Cubic LiCdAuSn from first principles

LiCdAuSn was built from LiMgPtSn (F-43m) by replacing Mg by Cd, then replacing Pt by Au.

The geometry is from PBEsol (VASP, 520 eV cutoff) under symmetry constraints. Values from the machine-learned potential PET-MAD-S 1.6, r2SCAN (GPAW) and LDA (Quantum ESPRESSO) follow a separate relaxation.

Computing times, on virtual CPUs of a shared Intel Xeon server
Method | k-points | One run
PBEsol (VASP) | 11×11×11 | not given
LDA (Quantum ESPRESSO) | 11×11×11 | 98 s on 2 CPUs
r2SCAN (GPAW) | 11×11×11 | not given
PET-MAD-S 1.6 | n/a | under 1 s on 1 CPU
One run is the wall time to compute the 4-atom cell from scratch, at fixed geometry with those k-points, plus any analysis of its bands, orbitals and charges, which differs between methods.

A machine-learned potential finds that this structure, once disturbed, distorts and gains at least 35 meV per atom. The Fermi velocity is from interpolated bands, which at times puts it 10 to 20% too low. The density of states is a broadened average over interpolated bands, and can be 20% or more from the value at the Fermi level itself.

Property | PBEsol | PET-MAD-S 1.6 | r2SCAN | LDA
Formation energy (eV/atom) | −0.294 | −0.267 | n/a | −0.308
Volume per atom (Å³) | 18.76 | 19.02 | 19.21 | 17.99
Bulk modulus (GPa) | 73 | n/a | n/a | n/a
Density of states at E_F (states/eV per atom) | 0.25 | n/a | 0.23 | 0.24
Shear modulus (GPa) | 11 | n/a | n/a | n/a
Highest phonon at Γ (cm⁻¹) | 257 | 256 | 251 | n/a
Mean Fermi velocity (10⁵ m/s) | 10.2 | n/a | 10.9 | 10.4

It has no band gap in PBEsol.

At 0 K, PBEsol finds no imaginary vibration at the zone centre, though r2SCAN finds almost no stiffness against one strain.

Cubic, F-43m (No. 216), with a = 6.696 Å
Li 4c (1/4, 1/4, 1/4)
Cd 4b (0, 0, 1/2)
Sn 4a (0, 0, 0)
Au 4d (1/4, 1/4, 3/4)